Monoclinic Pb2Mn2STe3 from first principles

This crystal was derived from Pb2Cd2STe3 (C2/m; itself made from CdTe by substitution) by replacing Cd by Mn.

How was it computed?
The geometry is from r2SCAN (VASP, 500 eV cutoff) under symmetry constraints. Values from PBEsol (GPAW) and the machine-learned potential MACE-MPA-0 follow a separate relaxation.

Computing times, on virtual CPUs of a shared AMD EPYC server
Method | k-points | One run
r2SCAN (VASP) | 9×9×5 | not given
PBEsol (GPAW) | 9×9×5 | 7.3 min on 8 CPUs
MACE-MPA-0 | n/a | under 1 s on 1 CPU
PBEsol+DMFT (w2dynamics) | 8×8×6 | not given
One run is the wall time to compute the 8-atom cell from scratch, at fixed geometry with those k-points, plus any analysis of its bands, orbitals and charges, which differs between methods. DMFT's k-points and times are for primitive cells, which can have fewer atoms, and one run covers its bands and all the iterations of its loop.

A machine-learned potential finds that this structure, once disturbed, distorts and gains at least 51 meV per atom. Spin-orbit coupling is left out of the properties listed below, though the crystal holds Pb and Te. The formation energy's elemental references include antiferromagnetic fcc Mn and the S8 molecule. Bulk Pb2Mn2STe3 was computed with parallel spins. At its relaxed geometry under PBEsol, one antiparallel start ends about 85 meV per magnetic atom lower, so the moment, gap and stability given are not the ground state's.

Where are the atoms?
Monoclinic, C2/m (No. 12), with a = 14.143 Å, b = 4.273 Å, c = 7.491 Å, β = 101.6°
S 2d (0, 1/2, 1/2)
Mn 4i (0.1083, 0, 0.391)
Te 2a (0, 0, 0), 4i (0.2651, 0, 0.713)
Pb 4i (0.3679, 0, 0.141)

What is known of its stability?
At 0 K, MACE-MPA-0 finds it unstable, with imaginary vibration at the zone centre (down to 122i cm⁻¹).

What does the calculation predict?
Property | r2SCAN | PBEsol | MACE-MPA-0
Band gap (eV) | 0.42 | 0.00 | n/a
Formation energy (eV/atom) | −0.504 | −0.117 | −0.234
Spin moment per atom (μB) | 1.25 | 1.22 | n/a
Volume per atom (Å³) | 27.72 | 25.75 | 27.53
Harmonic-mean hole mass (m_e) | 0.24 | n/a | n/a

In r2SCAN the valence edge is mainly Te p and Pb s; the conduction edge is mainly Pb p and Mn s. Dynamical mean-field theory (PBEsol+DMFT in w2dynamics; U = 6 eV and J = 0.76 eV on Mn d; a static U of 3 eV on S p and 2 eV on Te p) describes the paramagnet at 600 K. Such results depend on U and J, and a gap is typically 0.6 eV off. The paramagnet is an insulator, whose states are 13% Mn d just below the gap and 2% just above. It has a gap of about 1.0 eV and unscreened d moments of up to 4.8 μB.